Crystal record: Nb3AsP2 (Cm)

The starting structure is that of NbP (I4_1md), with 1/3 of the P replaced by As in one ordered arrangement.

Method
GPAW relaxed the cell in PBEsol, with GPAW's PBE PAW data sets, plane waves to 450 eV, Gaussian smearing of 0.1 eV. A copy was also relaxed with the machine-learned potential PET-OMAD-S.

Computing times, on virtual CPUs of a shared server
Method | k-points | One run
PBEsol (GPAW) | 10×10×4 | 9.1 min on 8 CPUs
r2SCAN (VASP) | 10×10×4 | not given
PET-OMAD-S | n/a | under 1 s on 1 CPU
One run is the wall time to compute the 12-atom cell from scratch, at fixed geometry with those k-points, plus any analysis of its bands, orbitals and charges, which differs between methods.

The formation energy's elemental references include orthorhombic P.

Properties
Property | Method and value
Formation energy (eV/atom) | PBEsol gives −0.989, PET-OMAD-S gives −0.980
Volume per atom (Å³) | PBEsol gives 16.06, PET-OMAD-S gives 16.11
Bulk modulus (GPa) | PET-OMAD-S gives 170

It has no band gap in PBEsol.

Stability
At 0 K, PET-OMAD-S finds no imaginary vibration in a supercell of 24 atoms. In PBEsol another ordering, of space group Cm, lies 3 meV/atom lower.

Structure
Monoclinic, Cm (No. 8), with a = 11.878 Å, b = 3.356 Å, c = 10.080 Å, β = 106.4°
P 2a (0.0851, 0, 0.0287), 2a (0.0834, 0, 0.3619), 2a (0.8314, 0, 0.4436), 2a (0.8312, 0, 0.7767)
As 2a (0.8344, 0, 0.1121), 2a (0.0784, 0, 0.6917)
Nb 2a (0.5069, 0, 0.1692), 2a (0.2487, 0, 0.2540), 2a (0.4969, 0, 0.4924), 2a (0.2522, 0, 0.5821), 2a (0.4974, 0, 0.8391), 2a (0.2498, 0, 0.9139)